La5Pb4 (C2/m)

La5Pb4 was modelled from La5Si4 (C2/m) by replacing Si by Pb.

Structure relaxed by r2SCAN in our DFT code. Also run on that structure: the hybrid HSE06 (our DFT code) and the hybrid HISS (our DFT code). Relaxed separately: PBEsol (our DFT code).

Computing times, on virtual CPUs of a shared AMD EPYC server
Method | k-points | One run
r2SCAN (our DFT code) | 8×8×4 | 3.2 min on 1 CPU
r2SCAN (VASP) | 8×8×4 | not given
PBEsol (our DFT code) | 8×8×4 | 2.2 min on 1 CPU
r2SCAN+SOC (our DFT code) | 8×8×4 | 14 min on 8 CPUs
HSE06 (our DFT code) | 8×8×4 | 73 s on 12 CPUs
HISS (our DFT code) | 8×8×4 | 69 s on 12 CPUs
One run is the wall time to compute the 9-atom cell from scratch, at fixed geometry with those k-points, plus any analysis of its bands, orbitals and charges, which differs between methods.

HSE06 tends to make a metal's bands too wide and its moments too large, so a GGA is often nearer to measurement. HISS tends to make a metal's bands too wide and its moments too large, so a GGA is often nearer to measurement. HISS is a doubly range-separated hybrid on PBE, with exact exchange only at middle range. The density of states is a broadened average over interpolated bands, and can be 20% or more from the value at the Fermi level itself.

The crystal is monoclinic (C2/m). Its primitive cell in JSON:
{"lattice_angstrom": [[6.1013, -2.4333, -0.0981], [6.1013, 2.4333, -0.0981], [-4.3776, 0.0, 10.4742]], "species": ["Pb", "Pb", "Pb", "Pb", "La", "La", "La", "La", "La"], "fractional": [[0.3566, 0.3566, 0.3877], [0.6434, 0.6434, 0.6123], [0.4516, 0.4516, 0.1618], [0.5484, 0.5484, 0.8382], [0.0, 0.0, 0.0], [0.088, 0.088, 0.3895], [0.912, 0.912, 0.6105], [0.2481, 0.2481, 0.8352], [0.7519, 0.7519, 0.1648]]}

Formation energy (eV/atom): r2SCAN gives −0.761, PBEsol gives −0.599
Volume per atom (Å³): r2SCAN gives 34.32, PBEsol gives 32.79
Density of states at E_F (states/eV per atom): r2SCAN gives 0.64, HSE06 gives 0.54, PBEsol gives 0.75, HISS gives 0.52
Highest phonon at Γ (cm⁻¹): PBEsol gives 133

It has no band gap in r2SCAN, and the states at the Fermi level are mainly La d. It has none in HSE06 or HISS either. The machine-learned potential PET-OMAD-S has no result, as it relaxes the crystal to another structure.

At 0 K, PBEsol finds no imaginary vibration at the zone centre.